Relaxed structures: TaAs

Films of TaAs with (100) faces were cut to different thicknesses. Each has the bulk's composition, and bare surfaces. The in-plane lattice was held at the bulk's, and all atoms relaxed.

The (100) surface of TaAs (I41md), 3.4 Å film, relaxed in LDA (Quantum ESPRESSO):
8
Lattice="11.5281 0 0 0 3.4098 0 0 0 14.7073" pbc="T T F"
As 7.433 0 4.92
Ta 8.516 1.705 6.54
Ta 6.364 0 7.131
As 10.366 0 7.065
Ta 0.6 1.705 7.576
As 4.602 1.705 7.642
Ta 2.752 0 8.167
As 1.669 1.705 9.787

The (100) surface of TaAs (I41md), 5.1 Å film, relaxed in LDA (Quantum ESPRESSO):
12
Lattice="11.5281 0 0 0 3.4098 0 0 0 16.4146" pbc="T T F"
As 4.694 1.705 6.34
Ta 2.697 0 6.464
As 7.55 0 6.543
Ta 0.398 1.705 6.546
Ta 5.604 0 8.207
As 10.694 0 8.207
As 2.169 1.705 8.207
Ta 8.545 1.705 8.207
As 7.55 0 9.871
Ta 0.398 1.705 9.869
Ta 2.697 0 9.951
As 4.694 1.705 10.075

The (100) surface of TaAs (I41md), 6.8 Å film, relaxed in LDA (Quantum ESPRESSO):
16
Lattice="11.5281 0 0 0 3.4098 0 0 0 18.1219" pbc="T T F"
As 7.528 0 6.286
As 4.606 1.705 6.364
Ta 0.434 1.705 6.687
Ta 2.708 0 6.771
Ta 8.674 1.705 7.91
Ta 5.674 0 8.046
As 10.683 0 8.151
As 1.997 1.705 8.563
As 7.761 0 9.559
As 4.919 1.705 9.971
Ta 11.439 1.705 10.076
Ta 2.909 0 10.212
Ta 6.198 0 11.434
Ta 8.472 1.705 11.351
As 10.37 0 11.758
As 1.764 1.705 11.836
